Monoclinic RbNaH2O2 from first principles

The starting structure is that of NaOH (P2_1/m), with half of the Na replaced by Rb in one ordered arrangement.

How was it computed?
Structure relaxed by PBEsol in the program VASP. Also run on that structure: G0W0@PBE (ABINIT). Relaxed separately: the machine-learned potential MACE-MPA-0.

The G0W0@PBE gap is rough, as its k-mesh is coarse.

Where are the atoms?
data_RbNaH2O2
_symmetry_space_group_name_H-M 'Pm'
_symmetry_Int_Tables_number 6
_cell_length_a 4.214
_cell_length_b 4.014
_cell_length_c 5.913
_cell_angle_alpha 90
_cell_angle_beta 109.78
_cell_angle_gamma 90
loop_
_atom_site_label
_atom_site_fract_x
_atom_site_fract_y
_atom_site_fract_z
H1 0.9523 0 0.3934
H2 0.0707 0.5 0.6065
O1 0.2999 0.5 0.7215
O2 0.808 0 0.2251
Na1 0.5534 0 0.8355
Rb1 0.3157 0.5 0.2181

What does the calculation predict?
Property | Method and value
Band gap (eV) | PBEsol gives 2.57, G0W0@PBE gives 5.25
Formation energy (eV/atom) | PBEsol gives −1.309, MACE-MPA-0 gives −1.395
Volume per atom (Å³) | PBEsol gives 15.69, MACE-MPA-0 gives 17.50
Bulk modulus (GPa) | MACE-MPA-0 gives 13
Harmonic-mean electron mass (m_e) | PBEsol gives 0.491

In PBEsol the gap is direct; the valence edge is mainly O p; the conduction edge is mainly O s and Na s. Local-orbital RPBE in the program SIESTA disagrees on the volume per atom, giving 18.89 Å³. Local-orbital PBE in the program CP2K has no result, as its relaxation didn't settle in 14 steps.

What is known of its stability?
At 0 K, PBEsol finds it unstable, with imaginary vibration at the zone centre (down to 168i cm⁻¹).

Computing times, on virtual CPUs of a shared server
Method | k-points | One run
PBEsol (VASP) | 7×7×5 | not given
r2SCAN (Quantum ESPRESSO) | 7×7×5 | 2.9 min on 4 CPUs
HSE06@PBE (GPAW) | 4×4×3 | not given
G0W0@PBE (ABINIT) | 3×3×2 | not given
MACE-MPA-0 | n/a | under 1 s on 1 CPU
One run is the wall time to compute the 6-atom cell from scratch, at fixed geometry with those k-points, plus any analysis of its bands, orbitals and charges, which differs between methods.